Relaxed structures: AlB2P3

One point defect at a time was put into AlB2P3: B vacancy (site 3 of 3); Al vacancy; P vacancy (next to 4 B). The perfect cell has 48 atoms. Its lattice was held, and the atoms relaxed.

AlB2P3 (Pmm2), relaxed in r2SCAN (our DFT code):
{"group": "Pmm2", "cell": {"a": 3.393, "b": 10.325, "c": 4.948}, "sites": [["Al", "2g", 0, 0.3242, 0.0021], ["B", "1a", 0, 0, 0.9871], ["B", "1d", 0.5, 0.5, 0.5079], ["B", "2h", 0.5, 0.1526, 0.4955], ["P", "1b", 0, 0.5, 0.7224], ["P", "1c", 0.5, 0, 0.2266], ["P", "2g", 0, 0.145, 0.7248], ["P", "2h", 0.5, 0.3279, 0.3056]]}

AlB2P3 (Pmm2), relaxed in PBEsol (our DFT code):
{"group": "Pmm2", "cell": {"a": 3.373, "b": 10.284, "c": 4.934}, "sites": [["Al", "2g", 0, 0.3236, 0.0015], ["B", "1a", 0, 0, 0.988], ["B", "1d", 0.5, 0.5, 0.5076], ["B", "2h", 0.5, 0.1518, 0.4951], ["P", "1b", 0, 0.5, 0.7211], ["P", "1c", 0.5, 0, 0.2256], ["P", "2g", 0, 0.1439, 0.7233], ["P", "2h", 0.5, 0.3275, 0.3089]]}

AlB2P3 (Pmm2), relaxed in LDA (CP2K):
{"group": "Pmm2", "cell": {"a": 3.353, "b": 10.21, "c": 4.895}, "sites": [["Al", "2g", 0, 0.3239, 0.0017], ["B", "1a", 0, 0, 0.9882], ["B", "1d", 0.5, 0.5, 0.5074], ["B", "2h", 0.5, 0.1524, 0.4954], ["P", "1b", 0, 0.5, 0.7215], ["P", "1c", 0.5, 0, 0.2264], ["P", "2g", 0, 0.1444, 0.7242], ["P", "2h", 0.5, 0.3278, 0.307]]}

A neutral B vacancy (site 3 of 3) in AlB2P3 (Pmm2), 48-atom cell, relaxed in r2SCAN (our DFT code):
{"group": "Amm2", "cell": {"a": 10.325, "b": 13.573, "c": 9.896}, "sites": [["Al", "8f", 0.3244, 0.1196, 0.1179], ["Al", "8f", 0.3284, 0.1248, 0.6324], ["B", "2b", 0.5, 0, 0.3727], ["B", "4c", 0.1475, 0, 0.8783], ["B", "4c", 0.1533, 0, 0.3779], ["B", "4d", 0, 0.1245, 0.131], ["B", "4d", 0, 0.126, 0.6297], ["B", "4e", 0.5, 0.2456, 0.3715], ["B", "8f", 0.1528, 0.2494, 0.377], ["P", "2a", 0, 0, 0.0125], ["P", "2a", 0, 0, 0.5114], ["P", "4c", 0.3241, 0, 0.9529], ["P", "4c", 0.3291, 0, 0.4752], ["P", "4d", 0, 0.2498, 0.5108], ["P", "4e", 0.5, 0.1216, 0.2616], ["P", "4e", 0.5, 0.1282, 0.777], ["P", "8f", 0.1433, 0.1251, 0.7625], ["P", "8f", 0.146, 0.1246, 0.2617], ["P", "8f", 0.3274, 0.2481, 0.4736]]}

A neutral B vacancy (site 3 of 3) in AlB2P3 (Pmm2), 48-atom cell, relaxed in PBEsol (our DFT code):
{"group": "Amm2", "cell": {"a": 10.284, "b": 13.493, "c": 9.867}, "sites": [["Al", "8f", 0.3237, 0.1179, 0.1177], ["Al", "8f", 0.3292, 0.1252, 0.6335], ["B", "2b", 0.5, 0, 0.3731], ["B", "4c", 0.147, 0, 0.8782], ["B", "4c", 0.1526, 0, 0.3783], ["B", "4d", 0, 0.1246, 0.1306], ["B", "4d", 0, 0.126, 0.629], ["B", "4e", 0.5, 0.2468, 0.3718], ["B", "8f", 0.1521, 0.2495, 0.377], ["P", "2a", 0, 0, 0.013], ["P", "2a", 0, 0, 0.5118], ["P", "4c", 0.3272, 0, 0.9467], ["P", "4c", 0.3288, 0, 0.474], ["P", "4d", 0, 0.2499, 0.5111], ["P", "4e", 0.5, 0.1222, 0.2621], ["P", "4e", 0.5, 0.1239, 0.7818], ["P", "8f", 0.1424, 0.125, 0.763], ["P", "8f", 0.1451, 0.1245, 0.2625], ["P", "8f", 0.3272, 0.2487, 0.4722]]}

A neutral B vacancy (site 3 of 3) in AlB2P3 (Pmm2), 48-atom cell, relaxed in LDA (CP2K):
{"group": "Amm2", "cell": {"a": 10.21, "b": 13.412, "c": 9.791}, "sites": [["Al", "8f", 0.3242, 0.1183, 0.1178], ["Al", "8f", 0.3294, 0.1251, 0.6331], ["B", "2b", 0.5, 0, 0.3731], ["B", "4c", 0.1479, 0, 0.878], ["B", "4c", 0.1531, 0, 0.3781], ["B", "4d", 0, 0.1246, 0.1305], ["B", "4d", 0, 0.1259, 0.629], ["B", "4e", 0.5, 0.2467, 0.3718], ["B", "8f", 0.1527, 0.2495, 0.3769], ["P", "2a", 0, 0, 0.0125], ["P", "2a", 0, 0, 0.5115], ["P", "4c", 0.3275, 0, 0.9487], ["P", "4c", 0.329, 0, 0.4748], ["P", "4d", 0, 0.2498, 0.5108], ["P", "4e", 0.5, 0.1222, 0.262], ["P", "4e", 0.5, 0.1243, 0.7812], ["P", "8f", 0.143, 0.1251, 0.7626], ["P", "8f", 0.1455, 0.1245, 0.262], ["P", "8f", 0.3275, 0.2486, 0.4731]]}

A neutral Al vacancy in AlB2P3 (Pmm2), 48-atom cell, relaxed in r2SCAN (our DFT code):
47
Lattice="-6.7866 0 -4.948 6.7866 0 -4.948 0 -10.3249 0" pbc="T T T"
P -1.678 -6.925 -8.403
P 1.678 -6.925 -8.403
P -1.232 -3.397 -8.379
P 1.232 -3.397 -8.379
B -1.694 -8.752 -7.461
B 1.694 -8.752 -7.461
B -1.618 -5.154 -7.357
B 1.618 -5.154 -7.357
B -1.633 -1.605 -7.421
B 1.633 -1.605 -7.421
P -3.389 -8.827 -6.308
P 0 -8.833 -6.33
P 3.389 -8.827 -6.308
P -3.382 -5.133 -6.345
P 3.382 -5.133 -6.345
P -3.399 -1.529 -6.322
P 3.399 -1.529 -6.322
P 0 -5.214 -6.221
P 0 -1.474 -6.245
B 0 -10.299 -4.985
B -3.381 -0.015 -5.024
B 3.381 -0.015 -5.024
Al -3.379 -6.956 -4.942
Al 0 -7.045 -4.888
Al 3.379 -6.956 -4.942
Al -3.695 -3.355 -4.942
Al 3.695 -3.355 -4.942
Al 0 -3.348 -4.899
P -1.701 -10.318 -3.827
P 1.701 -10.318 -3.827
P -5.097 -0.031 -3.828
P 5.097 -0.031 -3.828
P -1.846 -3.374 -3.496
P 1.846 -3.374 -3.496
P -1.7 -6.939 -3.411
P 1.7 -6.939 -3.411
B -1.705 -8.755 -2.486
B 1.705 -8.755 -2.486
B -1.7 -1.587 -2.515
B 1.7 -1.587 -2.515
B -1.688 -5.127 -2.439
B 1.688 -5.127 -2.439
P 0 -8.87 -1.364
P 0 -4.936 -1.352
P 0 -1.606 -1.397
Al 0 -6.873 -0.062
B 0 -0.078 -0.059

A neutral Al vacancy in AlB2P3 (Pmm2), 48-atom cell, relaxed in LDA (CP2K):
47
Lattice="-6.7061 0 -4.8953 6.7061 0 -4.8953 0 -10.2101 0" pbc="T T T"
P -1.653 -6.849 -8.311
P 1.653 -6.849 -8.311
P -1.216 -3.361 -8.295
P 1.216 -3.361 -8.295
B -1.676 -8.657 -7.385
B 1.676 -8.657 -7.385
B -1.601 -5.097 -7.286
B 1.601 -5.097 -7.286
B -1.618 -1.589 -7.348
B 1.618 -1.589 -7.348
P 0 -8.742 -6.271
P -3.338 -5.077 -6.284
P 3.338 -5.077 -6.284
P -3.357 -1.505 -6.262
P 3.357 -1.505 -6.262
P -3.346 -8.734 -6.241
P 3.346 -8.734 -6.241
P 0 -5.16 -6.162
P 0 -1.452 -6.186
B -3.339 -0.017 -4.965
B 3.339 -0.017 -4.965
B 0 -10.183 -4.928
Al -3.333 -6.88 -4.886
Al 3.333 -6.88 -4.886
Al -3.651 -3.315 -4.894
Al 0 -3.31 -4.853
Al 3.651 -3.315 -4.894
Al 0 -6.973 -4.837
P -1.679 -10.203 -3.786
P 1.679 -10.203 -3.786
P -5.032 -0.032 -3.788
P 5.032 -0.032 -3.788
P -1.674 -6.857 -3.36
P 1.674 -6.857 -3.36
P -1.827 -3.337 -3.45
P 1.827 -3.337 -3.45
B -1.685 -8.659 -2.457
B 1.685 -8.659 -2.457
B -1.678 -1.569 -2.489
B 1.678 -1.569 -2.489
B -1.667 -5.066 -2.409
B 1.667 -5.066 -2.409
P 0 -1.606 -1.369
P 0 -8.784 -1.349
P 0 -4.838 -1.32
Al 0 -6.791 -0.073
B 0 -0.083 -0.05

A neutral P vacancy (next to 4 B) in AlB2P3 (Pmm2), 48-atom cell, relaxed in r2SCAN (our DFT code):
{"group": "Amm2", "cell": {"a": 10.325, "b": 13.573, "c": 9.896}, "sites": [["Al", "8f", 0.3227, 0.1231, 0.123], ["Al", "8f", 0.3246, 0.125, 0.6238], ["B", "2b", 0.5, 0, 0.3706], ["B", "2b", 0.5, 0, 0.8714], ["B", "4c", 0.1514, 0, 0.3793], ["B", "4c", 0.1845, 0, 0.8432], ["B", "4d", 0, 0.1238, 0.631], ["B", "4d", 0, 0.1489, 0.1543], ["B", "4e", 0.5, 0.2499, 0.8694], ["B", "8f", 0.1563, 0.2487, 0.8819], ["P", "2a", 0, 0, 0.5134], ["P", "4c", 0.3271, 0, 0.4719], ["P", "4c", 0.3281, 0, 0.9671], ["P", "4d", 0, 0.2495, 0.5142], ["P", "4e", 0.5, 0.124, 0.2622], ["P", "4e", 0.5, 0.1244, 0.7638], ["P", "8f", 0.1446, 0.126, 0.7618], ["P", "8f", 0.1461, 0.1263, 0.2659], ["P", "8f", 0.3307, 0.2492, 0.9734]]}

A neutral P vacancy (next to 4 B) in AlB2P3 (Pmm2), 48-atom cell, relaxed in PBEsol (our DFT code):
{"group": "Amm2", "cell": {"a": 10.284, "b": 13.493, "c": 9.867}, "sites": [["Al", "8f", 0.3222, 0.1229, 0.1236], ["Al", "8f", 0.3241, 0.1247, 0.6244], ["B", "2b", 0.5, 0, 0.371], ["B", "2b", 0.5, 0, 0.8718], ["B", "4c", 0.1508, 0, 0.3798], ["B", "4c", 0.1853, 0, 0.8405], ["B", "4d", 0, 0.1241, 0.6301], ["B", "4d", 0, 0.1491, 0.1542], ["B", "4e", 0.5, 0.25, 0.8697], ["B", "8f", 0.1559, 0.2489, 0.8821], ["P", "2a", 0, 0, 0.514], ["P", "4c", 0.3267, 0, 0.4702], ["P", "4c", 0.3282, 0, 0.9655], ["P", "4d", 0, 0.2493, 0.5139], ["P", "4e", 0.5, 0.124, 0.2631], ["P", "4e", 0.5, 0.1243, 0.7648], ["P", "8f", 0.1431, 0.1268, 0.7622], ["P", "8f", 0.1454, 0.1261, 0.2671], ["P", "8f", 0.3306, 0.2492, 0.9723]]}

A neutral P vacancy (next to 4 B) in AlB2P3 (Pmm2), 48-atom cell, relaxed in LDA (CP2K):
{"group": "Amm2", "cell": {"a": 10.21, "b": 13.412, "c": 9.791}, "sites": [["Al", "8f", 0.3226, 0.1229, 0.1234], ["Al", "8f", 0.3243, 0.125, 0.6242], ["B", "2b", 0.5, 0, 0.3713], ["B", "2b", 0.5, 0, 0.8716], ["B", "4c", 0.1514, 0, 0.3796], ["B", "4c", 0.1841, 0, 0.8426], ["B", "4d", 0, 0.1241, 0.6302], ["B", "4d", 0, 0.148, 0.1531], ["B", "4e", 0.5, 0.2499, 0.8698], ["B", "8f", 0.1561, 0.2489, 0.8816], ["P", "2a", 0, 0, 0.5136], ["P", "4c", 0.327, 0, 0.4715], ["P", "4c", 0.3283, 0, 0.9664], ["P", "4d", 0, 0.2495, 0.5136], ["P", "4e", 0.5, 0.124, 0.263], ["P", "4e", 0.5, 0.1244, 0.7645], ["P", "8f", 0.1436, 0.1264, 0.762], ["P", "8f", 0.1458, 0.126, 0.2664], ["P", "8f", 0.3306, 0.2491, 0.9729]]}
